Orthorhombic HgMg4S3Se2 from first principles

HgMg4S3Se2 was derived from HgZn4S3Se2 (Imm2; itself made from ZnS by substitution) by replacing Zn by Mg.

Method
The geometry is from r2SCAN (VASP, 450 eV cutoff) under symmetry constraints. Single-point runs followed with the hybrid HSE06 (VASP). Values from PBEsol (VASP) follow a separate relaxation.

Computing times, on virtual CPUs of a shared AMD EPYC server
Method | k-points | One run
r2SCAN (VASP) | 7×7×7 | 3.8 min on 4 CPUs
PBEsol (VASP) | 7×7×7 | 3.6 min on 1 CPU
SCAN (VASP) | 7×7×7 | 8.5 min on 2 CPUs
MS-PBEl (VASP) | 7×7×7 | 5 min on 2 CPUs
HSE06 (VASP) | 4×4×4 | 4.6 min on 16 CPUs
One run is the wall time to compute the 10-atom cell from scratch, at fixed geometry with those k-points, plus any analysis of its bands, orbitals and charges, which differs between methods.

Spin-orbit coupling is left out of the properties listed below, though the crystal holds Hg. The formation energy's elemental references include the S8 molecule.

Properties
Property | r2SCAN | HSE06 | PBEsol
Band gap (eV) | 2.26 | 2.81 | 1.77
Formation energy (eV/atom) | −1.282 | n/a | −1.081
Volume per atom (Å³) | 24.65 | n/a | 24.49
Harmonic-mean electron mass (m_e) | 0.280 | n/a | 0.214
Harmonic-mean hole mass (m_e) | 0.68 | n/a | 0.57

In r2SCAN the gap is direct; the valence edge is mainly S p and Se p; the conduction edge is mainly Hg s, S s and S p.

Stability
At 0 K, the machine-learned potential PET-MAD-S 1.6 finds no imaginary vibration in a supercell of 40 atoms.

Structure
{"space_group": "Imm2 (No. 44)", "abc_angstrom": [4.131, 4.132, 28.878], "angles": [90, 90, 90], "sites": [["S", "2b", 0.5, 0, 0.1505], ["S", "2b", 0, 0.5, 0.4526], ["S", "2b", 0, 0.5, 0.0447], ["Mg", "2a", 0, 0, 0.9991], ["Mg", "2a", 0, 0, 0.1965], ["Mg", "2a", 0, 0, 0.8011], ["Mg", "2a", 0, 0, 0.4058], ["Se", "2b", 0, 0.5, 0.2487], ["Se", "2b", 0.5, 0, 0.3535], ["Hg", "2a", 0, 0, 0.5976]]}

Hg has 4 S at 2.57 Å.